Relaxed structures: Mg2AlIn

One point defect at a time was put into Mg2AlIn: Al-on-Mg antisite (next to 4 Al, 2 In and 6 Mg); Al vacancy; Al interstitial. The perfect cell has 32 atoms. Its lattice was held, and the atoms relaxed.

Mg2AlIn (P2/m), relaxed in PBEsol:
{"group": "P2/m", "cell": {"a": 5.153, "b": 3.159, "c": 5.546, "beta": 110.69}, "sites": [["Al", "1f", 0, 0.5, 0.5], ["In", "1a", 0, 0, 0], ["Mg", "1e", 0.5, 0.5, 0], ["Mg", "1g", 0.5, 0, 0.5]]}

A neutral Al-on-Mg antisite (next to 4 Al, 2 In and 6 Mg) in Mg2AlIn (P2/m), 32-atom cell, relaxed in PBEsol:
{"group": "C2/m", "cell": {"a": 12.184, "b": 12.636, "c": 10.306, "beta": 121.62}, "sites": [["Al", "2b", 0, 0.5, 0], ["Al", "8j", 0.0002, 0.1251, 0.2499], ["Al", "8j", 0.0015, 0.3799, 0.7553], ["In", "4e", 0.25, 0.25, 0], ["In", "4f", 0.25, 0.25, 0.5], ["In", "4i", 0.2497, 0, 0.0005], ["In", "4i", 0.2499, 0, 0.5004], ["Mg", "2a", 0, 0, 0], ["Mg", "2c", 0, 0, 0.5], ["Mg", "2d", 0, 0.5, 0.5], ["Mg", "4g", 0, 0.2526, 0], ["Mg", "4h", 0, 0.2501, 0.5], ["Mg", "8j", 0.2475, 0.3763, 0.2472], ["Mg", "8j", 0.2492, 0.1252, 0.25]]}

A neutral Al vacancy in Mg2AlIn (P2/m), 32-atom cell, relaxed in PBEsol:
{"group": "C2/m", "cell": {"a": 12.184, "b": 12.636, "c": 10.306, "beta": 121.62}, "sites": [["Al", "2a", 0, 0, 0], ["Al", "2b", 0, 0.5, 0], ["Al", "2c", 0, 0, 0.5], ["Al", "4g", 0, 0.2512, 0], ["Al", "4h", 0, 0.2406, 0.5], ["In", "8j", 0.2456, 0.3757, 0.7447], ["In", "8j", 0.2497, 0.3755, 0.2486], ["Mg", "4e", 0.25, 0.25, 0], ["Mg", "4f", 0.25, 0.25, 0.5], ["Mg", "4i", 0.247, 0, 0.4989], ["Mg", "4i", 0.2471, 0.5, 0.9957], ["Mg", "8j", 0.0006, 0.3729, 0.2529], ["Mg", "8j", 0.001, 0.1242, 0.7533]]}

A neutral Al interstitial in Mg2AlIn (P2/m), 32-atom cell, relaxed in PBEsol:
33
Lattice="-6.3179 -3.7108 -4.8313 -6.3179 3.7108 4.8313 0 3.6694 -9.6309" pbc="T T T"
Mg -6.197 1.689 -11.921
Al -7.767 0.906 -9.682
In -9.476 3.553 -9.652
In -6.344 -1.813 -9.614
Al -4.693 0.76 -9.616
In -3.156 3.302 -9.591
In -6.288 3.609 -9.572
Mg -3.159 5.443 -7.272
Mg -6.263 -0.018 -7.219
Mg -11.057 2.664 -7.221
Mg -7.894 2.665 -7.221
Mg -4.729 2.701 -7.175
Mg -1.585 2.7 -7.175
Mg -9.478 5.349 -7.203
Mg -6.439 5.396 -7.083
In -9.476 1.627 -4.869
In -3.157 1.627 -4.871
Al -4.526 -1.068 -4.826
In -6.29 1.89 -4.782
Al -7.942 4.467 -4.782
Al -4.864 4.612 -4.848
In -6.343 7.317 -4.74
Al -7.137 -0.841 -4.616
Mg -3.153 3.763 -2.769
Mg -9.476 3.581 -2.466
Mg -4.748 0.838 -2.4
Mg -1.568 0.841 -2.397
Mg -11.068 0.86 -2.367
Mg -7.883 0.855 -2.372
Mg -6.367 3.688 -2.384
Al -3.172 2.33 -0.482
Al -8.12 2.635 0.002
Al -5.517 2.881 0.231
